Relaxed structures from a DFT study of Te on Si's site in RuSi (P213)

They can include metastable forms and reference structures, such as a clean host or a free molecule. Learned potentials proposed many of the starting structures, and made any amorphous part.

A periodic cell (Ru36Si35Te), relaxed in HSE06:
72
Lattice="0 -4.7051 -9.4102 -9.4102 0 4.7051 -4.7051 9.4102 0" pbc="T T T"
Ru -5.294 2.908 -7.64
Si -2.782 -2.756 -7.475
Si -5.104 -4.318 -6.649
Si -5.109 0.411 -6.647
Si -5.183 5.057 -6.63
Ru -7.596 -0.575 -6.476
Ru -2.919 -0.559 -6.485
Ru -7.626 4.136 -6.494
Ru -6.475 -2.957 -5.308
Ru -1.793 -2.908 -5.281
Ru -11.184 1.772 -5.283
Ru -6.474 1.805 -5.285
Si -9.063 -1.921 -5.185
Si -4.266 -1.972 -5.141
Si -8.987 2.762 -5.108
Si -4.303 2.782 -5.108
Si -11.331 4.222 -4.353
Si -11.357 -0.401 -4.313
Si -1.944 -0.392 -4.294
Si -6.586 -0.328 -4.306
Si -6.644 4.3 -4.294
Ru -8.887 -4.182 -4.195
Ru -8.825 0.57 -4.167
Ru -4.115 0.613 -4.142
Ru -8.83 5.229 -4.115
Ru -4.176 5.292 -4.137
Ru -5.174 -1.739 -2.99
Ru -10.02 -1.785 -2.946
Ru -9.976 2.905 -2.916
Ru -5.29 2.913 -2.923
Ru -5.302 7.631 -2.907
Te -7.457 -2.742 -2.756
Si -12.174 1.939 -2.763
Si -7.476 1.928 -2.752
Si -2.768 1.963 -2.771
Si -7.489 6.656 -2.773
Si -9.854 0.431 -1.967
Si -5.129 5.106 -1.95
Si -5.11 0.434 -1.949
Si -9.747 5.08 -1.884
Ru -2.926 -0.56 -1.778
Ru -12.34 4.112 -1.786
Ru -7.609 4.109 -1.768
Ru -2.934 4.148 -1.787
Ru -7.703 -0.466 -1.74
Ru -11.18 1.786 -0.571
Ru -1.809 1.785 -0.588
Ru -6.486 6.474 -0.585
Ru -6.481 1.779 -0.549
Ru -11.139 6.419 -0.476
Si -8.993 2.762 -0.382
Si -4.292 2.758 -0.411
Si -8.975 7.452 -0.405
Si -4.312 7.457 -0.423
Si -9.028 -1.88 -0.331
Si -6.66 -0.411 0.431
Si -11.378 4.275 0.431
Si -6.621 4.286 0.409
Si -6.654 8.995 0.398
Ru -8.846 0.584 0.627
Ru -4.132 0.565 0.573
Ru -8.788 5.263 0.588
Ru -4.126 5.281 0.573
Ru -9.987 2.942 1.794
Ru -5.259 2.918 1.784
Ru -9.97 7.618 1.782
Si -7.454 1.949 1.937
Si -12.161 6.617 1.933
Si -7.468 6.65 1.943
Si -9.831 0.397 2.783
Si -9.79 5.122 2.771
Ru -12.33 8.806 2.915

A periodic cell (Ru36Si35Te, charge +2), relaxed in DD-RSH-CAM:
72
Lattice="0 -4.7051 -9.4102 -9.4102 0 4.7051 -4.7051 9.4102 0" pbc="T T T"
Ru -5.295 2.898 -7.627
Si -2.787 -2.757 -7.47
Si -5.11 0.414 -6.652
Si -5.108 -4.311 -6.648
Si -5.194 5.049 -6.631
Ru -7.607 -0.568 -6.482
Ru -2.915 -0.559 -6.488
Ru -7.627 4.145 -6.478
Ru -6.489 -2.945 -5.301
Ru -1.793 -2.913 -5.272
Ru -11.18 1.773 -5.267
Ru -6.485 1.805 -5.276
Si -9.066 -1.926 -5.189
Si -4.287 -1.943 -5.132
Si -8.986 2.755 -5.104
Si -4.301 2.77 -5.107
Si -11.336 4.215 -4.359
Si -11.358 -0.41 -4.307
Si -1.945 -0.402 -4.293
Si -6.59 -0.341 -4.326
Si -6.652 4.304 -4.283
Ru -8.918 -4.218 -4.221
Ru -4.131 5.29 -4.153
Ru -8.823 0.559 -4.125
Ru -4.126 0.585 -4.139
Ru -8.848 5.28 -4.122
Ru -10.009 -1.798 -2.933
Ru -5.228 -1.75 -2.927
Ru -9.976 2.909 -2.912
Ru -5.272 2.922 -2.918
Ru -5.287 7.622 -2.908
Te -7.497 -2.785 -2.793
Si -12.174 1.926 -2.765
Si -7.464 1.95 -2.759
Si -2.767 1.961 -2.777
Si -7.471 6.653 -2.762
Si -9.837 0.414 -1.94
Si -5.093 0.449 -1.929
Si -9.754 5.074 -1.889
Si -5.112 5.117 -1.949
Ru -2.92 -0.555 -1.787
Ru -12.34 4.113 -1.791
Ru -7.602 4.13 -1.78
Ru -2.916 4.15 -1.792
Ru -7.62 -0.518 -1.737
Ru -11.189 1.787 -0.566
Ru -6.489 1.788 -0.555
Ru -1.808 1.789 -0.586
Ru -6.491 6.482 -0.572
Ru -11.146 6.479 -0.519
Si -8.993 2.767 -0.401
Si -4.293 2.772 -0.408
Si -8.958 7.476 -0.385
Si -4.306 7.454 -0.42
Si -9.037 -1.887 -0.345
Si -11.355 4.277 0.417
Si -6.63 4.294 0.411
Si -6.656 8.993 0.4
Si -6.631 -0.389 0.452
Ru -8.843 0.577 0.58
Ru -4.137 0.566 0.572
Ru -8.819 5.268 0.577
Ru -4.131 5.274 0.563
Ru -9.976 2.918 1.787
Ru -5.27 2.917 1.788
Ru -9.963 7.605 1.793
Si -7.468 1.952 1.93
Si -12.165 6.63 1.948
Si -7.475 6.651 1.945
Si -9.835 0.398 2.761
Si -9.808 5.113 2.767
Ru -12.32 8.818 2.901

A periodic cell (Ru36Si35Te, charge +1, net moment 1 μB), relaxed in DD-RSH-CAM:
72
Lattice="0 -4.7051 -9.4102 -9.4102 0 4.7051 -4.7051 9.4102 0" pbc="T T T"
Ru -5.288 2.9 -7.631
Si -2.782 -2.757 -7.472
Si -5.101 -4.314 -6.649
Si -5.104 0.415 -6.649
Si -5.182 5.054 -6.631
Ru -7.594 -0.566 -6.483
Ru -2.91 -0.558 -6.489
Ru -7.617 4.144 -6.488
Ru -6.48 -2.948 -5.307
Ru -1.789 -2.91 -5.274
Ru -11.177 1.775 -5.271
Ru -6.478 1.809 -5.278
Si -9.06 -1.921 -5.188
Si -4.272 -1.956 -5.136
Si -8.979 2.761 -5.107
Si -4.295 2.778 -5.109
Si -11.326 4.218 -4.358
Si -11.351 -0.406 -4.31
Si -1.94 -0.399 -4.294
Si -6.581 -0.336 -4.317
Si -6.642 4.301 -4.289
Ru -8.903 -4.205 -4.217
Ru -8.82 0.565 -4.148
Ru -4.117 0.598 -4.145
Ru -8.833 5.254 -4.121
Ru -4.149 5.293 -4.147
Ru -5.19 -1.739 -2.955
Ru -10.007 -1.796 -2.935
Ru -9.967 2.904 -2.912
Ru -5.271 2.916 -2.921
Ru -5.286 7.625 -2.905
Te -7.468 -2.762 -2.777
Si -12.168 1.931 -2.765
Si -7.462 1.941 -2.759
Si -2.763 1.963 -2.776
Si -7.474 6.655 -2.768
Si -9.837 0.421 -1.952
Si -5.114 5.113 -1.951
Si -5.096 0.443 -1.938
Si -9.744 5.077 -1.887
Ru -2.913 -0.553 -1.784
Ru -12.328 4.116 -1.794
Ru -7.597 4.123 -1.777
Ru -2.916 4.156 -1.793
Ru -7.649 -0.488 -1.738
Ru -11.181 1.787 -0.567
Ru -6.479 1.789 -0.552
Ru -1.807 1.792 -0.585
Ru -6.485 6.479 -0.577
Ru -11.131 6.455 -0.497
Si -8.988 2.766 -0.395
Si -4.284 2.768 -0.41
Si -8.958 7.467 -0.395
Si -4.303 7.457 -0.423
Si -9.027 -1.88 -0.341
Si -6.636 -0.4 0.44
Si -11.359 4.279 0.422
Si -6.62 4.288 0.408
Si -6.65 8.996 0.401
Ru -8.843 0.58 0.598
Ru -4.133 0.563 0.569
Ru -8.8 5.262 0.578
Ru -4.124 5.277 0.565
Ru -9.975 2.928 1.791
Ru -5.257 2.917 1.788
Ru -9.958 7.61 1.79
Si -7.456 1.952 1.929
Si -12.156 6.624 1.94
Si -7.468 6.65 1.942
Si -9.827 0.4 2.771
Si -9.795 5.119 2.768
Ru -12.314 8.816 2.902

A periodic cell (Ru36Si35Te), relaxed in HSE06:
72
Lattice="0 -4.7051 -9.4102 -9.4102 0 4.7051 -4.7051 9.4102 0" pbc="T T T"
Ru -5.317 2.882 -7.641
Si -2.784 -2.756 -7.475
Si -5.104 -4.317 -6.648
Si -5.112 0.416 -6.65
Si -5.173 5.036 -6.648
Ru -7.603 -0.575 -6.479
Ru -2.922 -0.564 -6.482
Ru -7.629 4.133 -6.485
Ru -6.46 -2.949 -5.309
Ru -1.785 -2.921 -5.289
Ru -11.179 1.771 -5.276
Ru -6.48 1.798 -5.266
Si -9.074 -1.92 -5.192
Si -4.27 -1.965 -5.134
Si -8.986 2.759 -5.101
Si -4.298 2.775 -5.12
Si -11.344 4.229 -4.352
Si -11.359 -0.402 -4.313
Si -1.949 -0.398 -4.293
Si -6.593 -0.342 -4.313
Si -6.644 4.297 -4.295
Ru -8.904 -4.16 -4.24
Ru -8.825 0.565 -4.144
Ru -4.123 0.602 -4.136
Ru -8.829 5.249 -4.113
Ru -4.153 5.296 -4.135
Ru -5.201 -1.741 -2.961
Ru -10.015 -1.787 -2.947
Ru -9.981 2.913 -2.918
Ru -5.28 2.92 -2.924
Ru -5.302 7.633 -2.913
Te -7.467 -2.775 -2.772
Si -12.184 1.95 -2.751
Si -7.469 1.932 -2.754
Si -2.772 1.968 -2.779
Si -7.483 6.655 -2.771
Si -9.846 0.421 -1.956
Si -5.104 0.436 -1.941
Si -9.753 5.076 -1.882
Si -5.125 5.111 -1.95
Ru -2.928 -0.561 -1.779
Ru -12.314 4.129 -1.757
Ru -7.614 4.106 -1.771
Ru -2.933 4.155 -1.792
Ru -7.671 -0.501 -1.738
Ru -11.182 1.772 -0.566
Ru -6.479 1.778 -0.556
Ru -1.83 1.796 -0.597
Ru -6.493 6.474 -0.596
Ru -11.131 6.461 -0.492
Si -8.996 2.756 -0.389
Si -4.288 2.761 -0.413
Si -8.961 7.46 -0.39
Si -4.322 7.464 -0.415
Si -9.032 -1.887 -0.338
Si -6.647 -0.407 0.438
Si -11.365 4.288 0.429
Si -6.625 4.29 0.406
Si -6.645 8.998 0.397
Ru -8.84 0.58 0.615
Ru -4.132 0.562 0.576
Ru -8.8 5.261 0.587
Ru -4.121 5.282 0.573
Ru -9.988 2.941 1.789
Ru -5.259 2.925 1.775
Ru -9.965 7.616 1.791
Si -7.45 1.95 1.935
Si -12.16 6.625 1.944
Si -7.471 6.645 1.948
Si -9.832 0.402 2.782
Si -9.795 5.122 2.772
Ru -12.33 8.804 2.911

A periodic cell (Ru36Si35Te), relaxed in DD-RSH-CAM:
72
Lattice="0 -4.7051 -9.4102 -9.4102 0 4.7051 -4.7051 9.4102 0" pbc="T T T"
Ru -5.291 2.899 -7.637
Si -2.785 -2.759 -7.476
Si -5.104 -4.317 -6.648
Si -5.11 0.411 -6.645
Si -5.184 5.056 -6.633
Ru -7.589 -0.57 -6.479
Ru -2.913 -0.552 -6.486
Ru -7.621 4.14 -6.499
Ru -6.477 -2.954 -5.307
Ru -1.798 -2.903 -5.277
Ru -11.189 1.774 -5.276
Ru -6.478 1.811 -5.278
Si -9.064 -1.922 -5.187
Si -4.265 -1.971 -5.14
Si -8.987 2.766 -5.108
Si -4.302 2.786 -5.11
Si -11.331 4.219 -4.352
Si -11.358 -0.404 -4.312
Si -1.942 -0.394 -4.292
Si -6.584 -0.328 -4.306
Si -6.643 4.301 -4.295
Ru -8.898 -4.195 -4.208
Ru -8.829 0.564 -4.172
Ru -4.119 0.609 -4.147
Ru -8.839 5.227 -4.118
Ru -4.179 5.29 -4.147
Ru -5.171 -1.742 -2.974
Ru -10.02 -1.791 -2.942
Ru -9.972 2.897 -2.909
Ru -5.286 2.908 -2.919
Ru -5.298 7.624 -2.902
Te -7.463 -2.748 -2.762
Si -12.177 1.936 -2.764
Si -7.478 1.928 -2.751
Si -2.768 1.963 -2.772
Si -7.49 6.657 -2.774
Si -9.853 0.432 -1.968
Si -5.129 5.106 -1.951
Si -5.109 0.442 -1.946
Si -9.748 5.08 -1.883
Ru -2.921 -0.551 -1.783
Ru -12.333 4.113 -1.791
Ru -7.604 4.115 -1.773
Ru -2.929 4.156 -1.792
Ru -7.684 -0.461 -1.745
Ru -11.183 1.788 -0.563
Ru -1.817 1.785 -0.583
Ru -6.492 6.474 -0.582
Ru -6.485 1.784 -0.541
Ru -11.142 6.432 -0.472
Si -8.991 2.766 -0.382
Si -4.291 2.763 -0.412
Si -8.97 7.457 -0.403
Si -4.312 7.455 -0.425
Si -9.028 -1.876 -0.334
Si -6.657 -0.41 0.436
Si -11.379 4.273 0.432
Si -6.619 4.284 0.411
Si -6.656 8.991 0.4
Ru -8.849 0.582 0.62
Ru -4.139 0.563 0.567
Ru -8.794 5.259 0.583
Ru -4.131 5.275 0.569
Ru -9.982 2.94 1.797
Ru -5.254 2.911 1.79
Ru -9.965 7.613 1.787
Si -7.457 1.949 1.937
Si -12.162 6.617 1.932
Si -7.469 6.647 1.943
Si -9.834 0.397 2.782
Si -9.789 5.123 2.775
Ru -12.324 8.812 2.908
